Relaxed structures: Ga2B2N2SbAs

In Ga2B2N2SbAs, every Ga atom was replaced by Al or In. Each began in the structure of Ga2B2N2SbAs, and the atoms and the lattice relaxed within its symmetry.

Ga2B2N2SbAs (Cm), relaxed in r2SCAN+SOC (our DFT code):
{"group": "Cm", "cell": {"a": 12.73, "b": 3.357, "c": 5.844, "beta": 117.22}, "sites": [["As", "2a", 0.455, 0, 0.4507], ["B", "2a", 0.0264, 0, 0.6836], ["B", "2a", 0.0341, 0.5, 0.212], ["Ga", "2a", 0.2197, 0.5, 0.7221], ["Ga", "2a", 0.2302, 0, 0.2279], ["N", "2a", 0.1654, 0, 0.8318], ["N", "2a", 0.1729, 0.5, 0.3399], ["Sb", "2a", 0.4463, 0.5, 0.9487]]}

Ga2B2N2SbAs (Cm), relaxed in MS0 (VASP):
{"group": "Cm", "cell": {"a": 12.751, "b": 3.362, "c": 5.853, "beta": 117.25}, "sites": [["As", "2a", 0.4556, 0, 0.4499], ["B", "2a", 0.0264, 0, 0.6812], ["B", "2a", 0.0344, 0.5, 0.2125], ["Ga", "2a", 0.2202, 0.5, 0.7241], ["Ga", "2a", 0.2285, 0, 0.2288], ["N", "2a", 0.1654, 0, 0.8316], ["N", "2a", 0.1728, 0.5, 0.3412], ["Sb", "2a", 0.4467, 0.5, 0.9474]]}

Ga2B2N2SbAs (Cm), relaxed in vdW-DF-cx (SIESTA):
{"group": "Cm", "cell": {"a": 12.836, "b": 3.384, "c": 5.892, "beta": 117.22}, "sites": [["As", "2a", 0.4548, 0, 0.4508], ["B", "2a", 0.0264, 0, 0.6839], ["B", "2a", 0.034, 0.5, 0.2118], ["Ga", "2a", 0.22, 0.5, 0.7222], ["Ga", "2a", 0.2305, 0, 0.2283], ["N", "2a", 0.1651, 0, 0.8314], ["N", "2a", 0.1725, 0.5, 0.3396], ["Sb", "2a", 0.4467, 0.5, 0.9487]]}

Al2B2N2SbAs (Cm), relaxed in PBEsol (our DFT code):
{"group": "Cm", "cell": {"a": 12.555, "b": 3.317, "c": 5.755, "beta": 117.12}, "sites": [["Al", "2a", 0.2097, 0.5, 0.7111], ["Al", "2a", 0.2234, 0, 0.2204], ["As", "2a", 0.4556, 0, 0.4517], ["B", "2a", 0.029, 0, 0.6879], ["B", "2a", 0.0378, 0.5, 0.2141], ["N", "2a", 0.1709, 0, 0.8388], ["N", "2a", 0.1797, 0.5, 0.3441], ["Sb", "2a", 0.4439, 0.5, 0.9485]]}

Al2B2N2SbAs (Cm), relaxed in r2SCAN+SOC (our DFT code):
{"group": "Cm", "cell": {"a": 12.562, "b": 3.327, "c": 5.764, "beta": 117.16}, "sites": [["Al", "2a", 0.2098, 0.5, 0.7112], ["Al", "2a", 0.223, 0, 0.2206], ["As", "2a", 0.4555, 0, 0.4518], ["B", "2a", 0.0288, 0, 0.6877], ["B", "2a", 0.037, 0.5, 0.2126], ["N", "2a", 0.1716, 0, 0.8393], ["N", "2a", 0.18, 0.5, 0.3446], ["Sb", "2a", 0.4442, 0.5, 0.9488]]}

Al2B2N2SbAs (Cm), relaxed in MS0 (VASP):
{"group": "Cm", "cell": {"a": 12.583, "b": 3.326, "c": 5.762, "beta": 117.1}, "sites": [["Al", "2a", 0.2105, 0.5, 0.7118], ["Al", "2a", 0.2232, 0, 0.2202], ["As", "2a", 0.4556, 0, 0.452], ["B", "2a", 0.0281, 0, 0.6863], ["B", "2a", 0.0372, 0.5, 0.214], ["N", "2a", 0.1708, 0, 0.8378], ["N", "2a", 0.1799, 0.5, 0.3445], ["Sb", "2a", 0.4446, 0.5, 0.95]]}

Al2B2N2SbAs (Cm), relaxed in HSE06 (our DFT code):
{"group": "Cm", "cell": {"a": 12.538, "b": 3.319, "c": 5.745, "beta": 117.12}, "sites": [["Al", "2a", 0.2101, 0.5, 0.7115], ["Al", "2a", 0.2228, 0, 0.2203], ["As", "2a", 0.4555, 0, 0.452], ["B", "2a", 0.0288, 0, 0.6874], ["B", "2a", 0.0371, 0.5, 0.2126], ["N", "2a", 0.1712, 0, 0.8387], ["N", "2a", 0.1798, 0.5, 0.3444], ["Sb", "2a", 0.4447, 0.5, 0.9496]]}

Al2B2N2SbAs (Cm), relaxed in HISS (our DFT code):
{"group": "Cm", "cell": {"a": 12.491, "b": 3.305, "c": 5.721, "beta": 117.11}, "sites": [["Al", "2a", 0.2104, 0.5, 0.7119], ["Al", "2a", 0.2228, 0, 0.2206], ["As", "2a", 0.4555, 0, 0.4519], ["B", "2a", 0.0287, 0, 0.687], ["B", "2a", 0.0367, 0.5, 0.2121], ["N", "2a", 0.1713, 0, 0.8388], ["N", "2a", 0.1796, 0.5, 0.3445], ["Sb", "2a", 0.445, 0.5, 0.9498]]}

Al2B2N2SbAs (Cm), relaxed in vdW-DF-cx (SIESTA):
{"group": "Cm", "cell": {"a": 12.64, "b": 3.348, "c": 5.807, "beta": 117.19}, "sites": [["Al", "2a", 0.2108, 0.5, 0.7123], ["Al", "2a", 0.2237, 0, 0.2213], ["As", "2a", 0.4547, 0, 0.4509], ["B", "2a", 0.0285, 0, 0.6876], ["B", "2a", 0.0369, 0.5, 0.2125], ["N", "2a", 0.1712, 0, 0.8388], ["N", "2a", 0.1798, 0.5, 0.3448], ["Sb", "2a", 0.4443, 0.5, 0.9484]]}

In2B2N2SbAs (Cm), relaxed in PBEsol (our DFT code):
{"group": "Cm", "cell": {"a": 13.364, "b": 3.505, "c": 6.095, "beta": 117.0}, "sites": [["As", "2a", 0.4607, 0, 0.4567], ["B", "2a", 0.0274, 0, 0.6847], ["B", "2a", 0.0336, 0.5, 0.2115], ["In", "2a", 0.2235, 0.5, 0.7258], ["In", "2a", 0.2343, 0, 0.2314], ["N", "2a", 0.1555, 0, 0.8232], ["N", "2a", 0.162, 0.5, 0.3282], ["Sb", "2a", 0.4529, 0.5, 0.9552]]}

In2B2N2SbAs (Cm), relaxed in r2SCAN+SOC (our DFT code):
{"group": "Cm", "cell": {"a": 13.386, "b": 3.527, "c": 6.128, "beta": 117.08}, "sites": [["As", "2a", 0.4606, 0, 0.4564], ["B", "2a", 0.0279, 0, 0.6858], ["B", "2a", 0.0335, 0.5, 0.211], ["In", "2a", 0.223, 0.5, 0.725], ["In", "2a", 0.2337, 0, 0.2311], ["N", "2a", 0.156, 0, 0.8236], ["N", "2a", 0.1623, 0.5, 0.3284], ["Sb", "2a", 0.4529, 0.5, 0.9553]]}

In2B2N2SbAs (Cm), relaxed in MS0 (VASP):
{"group": "Cm", "cell": {"a": 13.395, "b": 3.525, "c": 6.133, "beta": 117.1}, "sites": [["As", "2a", 0.4612, 0, 0.4565], ["B", "2a", 0.0271, 0, 0.6835], ["B", "2a", 0.0333, 0.5, 0.2121], ["In", "2a", 0.2242, 0.5, 0.727], ["In", "2a", 0.2334, 0, 0.2306], ["N", "2a", 0.1555, 0, 0.8229], ["N", "2a", 0.162, 0.5, 0.329], ["Sb", "2a", 0.4532, 0.5, 0.9551]]}

In2B2N2SbAs (Cm), relaxed in HSE06 (our DFT code):
{"group": "Cm", "cell": {"a": 13.327, "b": 3.516, "c": 6.104, "beta": 117.07}, "sites": [["As", "2a", 0.4606, 0, 0.4564], ["B", "2a", 0.0274, 0, 0.6855], ["B", "2a", 0.0332, 0.5, 0.2103], ["In", "2a", 0.2228, 0.5, 0.7248], ["In", "2a", 0.2334, 0, 0.2308], ["N", "2a", 0.1565, 0, 0.8242], ["N", "2a", 0.163, 0.5, 0.3289], ["Sb", "2a", 0.4532, 0.5, 0.9559]]}

In2B2N2SbAs (Cm), relaxed in HISS (our DFT code):
{"group": "Cm", "cell": {"a": 13.229, "b": 3.501, "c": 6.064, "beta": 117.12}, "sites": [["As", "2a", 0.4602, 0, 0.4564], ["B", "2a", 0.027, 0, 0.6851], ["B", "2a", 0.0327, 0.5, 0.2089], ["In", "2a", 0.2227, 0.5, 0.7247], ["In", "2a", 0.2333, 0, 0.2309], ["N", "2a", 0.1572, 0, 0.8247], ["N", "2a", 0.1638, 0.5, 0.3292], ["Sb", "2a", 0.4532, 0.5, 0.9566]]}

In2B2N2SbAs (Cm), relaxed in vdW-DF-cx (SIESTA):
{"group": "Cm", "cell": {"a": 13.482, "b": 3.544, "c": 6.163, "beta": 117.06}, "sites": [["As", "2a", 0.4605, 0, 0.4568], ["B", "2a", 0.0271, 0, 0.6852], ["B", "2a", 0.0328, 0.5, 0.2102], ["In", "2a", 0.2238, 0.5, 0.7256], ["In", "2a", 0.2345, 0, 0.2316], ["N", "2a", 0.156, 0, 0.8236], ["N", "2a", 0.1622, 0.5, 0.3284], ["Sb", "2a", 0.4531, 0.5, 0.9552]]}

Al2B2N2SbAs (Cm), held on the lattice of Ga2B2N2SbAs, relaxed in r2SCAN (our DFT code):
{"group": "Cm", "cell": {"a": 12.731, "b": 3.356, "c": 5.846, "beta": 117.22}, "sites": [["Al", "2a", 0.2102, 0.5, 0.7118], ["Al", "2a", 0.2221, 0, 0.2202], ["As", "2a", 0.4565, 0, 0.4522], ["B", "2a", 0.0296, 0, 0.6883], ["B", "2a", 0.0366, 0.5, 0.2126], ["N", "2a", 0.1713, 0, 0.839], ["N", "2a", 0.1787, 0.5, 0.3443], ["Sb", "2a", 0.4451, 0.5, 0.9484]]}

Al2B2N2SbAs (Cm), held on the lattice of Ga2B2N2SbAs, relaxed in PBEsol (our DFT code):
{"group": "Cm", "cell": {"a": 12.715, "b": 3.345, "c": 5.824, "beta": 117.17}, "sites": [["Al", "2a", 0.2101, 0.5, 0.7118], ["Al", "2a", 0.2224, 0, 0.2201], ["As", "2a", 0.4565, 0, 0.4521], ["B", "2a", 0.0297, 0, 0.6884], ["B", "2a", 0.0375, 0.5, 0.2141], ["N", "2a", 0.1706, 0, 0.8385], ["N", "2a", 0.1783, 0.5, 0.3438], ["Sb", "2a", 0.4448, 0.5, 0.9479]]}

Al2B2N2SbAs (Cm), held on the lattice of Ga2B2N2SbAs, relaxed in r2SCAN+SOC (our DFT code):
{"group": "Cm", "cell": {"a": 12.729, "b": 3.358, "c": 5.844, "beta": 117.22}, "sites": [["Al", "2a", 0.2103, 0.5, 0.7118], ["Al", "2a", 0.2221, 0, 0.2202], ["As", "2a", 0.4564, 0, 0.4523], ["B", "2a", 0.0296, 0, 0.6882], ["B", "2a", 0.0366, 0.5, 0.2125], ["N", "2a", 0.1713, 0, 0.839], ["N", "2a", 0.1787, 0.5, 0.3442], ["Sb", "2a", 0.4451, 0.5, 0.9485]]}

Al2B2N2SbAs (Cm), held on the lattice of Ga2B2N2SbAs, relaxed in MS0 (VASP):
{"group": "Cm", "cell": {"a": 12.751, "b": 3.361, "c": 5.853, "beta": 117.25}, "sites": [["Al", "2a", 0.211, 0.5, 0.7126], ["Al", "2a", 0.2222, 0, 0.2202], ["As", "2a", 0.4566, 0, 0.4524], ["B", "2a", 0.0289, 0, 0.6866], ["B", "2a", 0.0366, 0.5, 0.2135], ["N", "2a", 0.1706, 0, 0.8377], ["N", "2a", 0.1784, 0.5, 0.3443], ["Sb", "2a", 0.4457, 0.5, 0.9494]]}

Al2B2N2SbAs (Cm), held on the lattice of Ga2B2N2SbAs, relaxed in HSE06 (our DFT code):
{"group": "Cm", "cell": {"a": 12.699, "b": 3.35, "c": 5.824, "beta": 117.16}, "sites": [["Al", "2a", 0.2106, 0.5, 0.712], ["Al", "2a", 0.2219, 0, 0.2199], ["As", "2a", 0.4564, 0, 0.4527], ["B", "2a", 0.0295, 0, 0.6879], ["B", "2a", 0.0366, 0.5, 0.2124], ["N", "2a", 0.1709, 0, 0.8383], ["N", "2a", 0.1784, 0.5, 0.3439], ["Sb", "2a", 0.4457, 0.5, 0.9496]]}

Al2B2N2SbAs (Cm), held on the lattice of Ga2B2N2SbAs, relaxed in HISS (our DFT code):
{"group": "Cm", "cell": {"a": 12.613, "b": 3.334, "c": 5.78, "beta": 117.16}, "sites": [["Al", "2a", 0.2107, 0.5, 0.7122], ["Al", "2a", 0.2222, 0, 0.2203], ["As", "2a", 0.4562, 0, 0.4525], ["B", "2a", 0.0291, 0, 0.6874], ["B", "2a", 0.0363, 0.5, 0.2118], ["N", "2a", 0.1711, 0, 0.8385], ["N", "2a", 0.1786, 0.5, 0.344], ["Sb", "2a", 0.4458, 0.5, 0.9499]]}

Al2B2N2SbAs (Cm), held on the lattice of Ga2B2N2SbAs, relaxed in vdW-DF-cx (SIESTA):
{"group": "Cm", "cell": {"a": 12.836, "b": 3.384, "c": 5.892, "beta": 117.22}, "sites": [["Al", "2a", 0.2113, 0.5, 0.7129], ["Al", "2a", 0.2229, 0, 0.2211], ["As", "2a", 0.4558, 0, 0.4516], ["B", "2a", 0.0293, 0, 0.6882], ["B", "2a", 0.0366, 0.5, 0.2125], ["N", "2a", 0.1707, 0, 0.8383], ["N", "2a", 0.1782, 0.5, 0.3442], ["Sb", "2a", 0.4452, 0.5, 0.9479]]}
